Relaxed structures: LaLuO3

In LaLuO3, every Lu atom was replaced by Al, Sc or Y. Each began in the structure of LaLuO3, and the atoms and the lattice relaxed within its symmetry.

LaScO3 (P3m1), held on the lattice of LaLuO3, relaxed in PBE (VASP):
{"group": "P3m1", "cell": {"a": 3.764, "c": 5.996}, "sites": [["La", "1a", 0, 0, 0.7937], ["O", "1a", 0, 0, 0.3094], ["O", "1b", "1/3", "2/3", 0.9887], ["O", "1c", "2/3", "1/3", 0.6193], ["Sc", "1c", "2/3", "1/3", 0.2889]]}
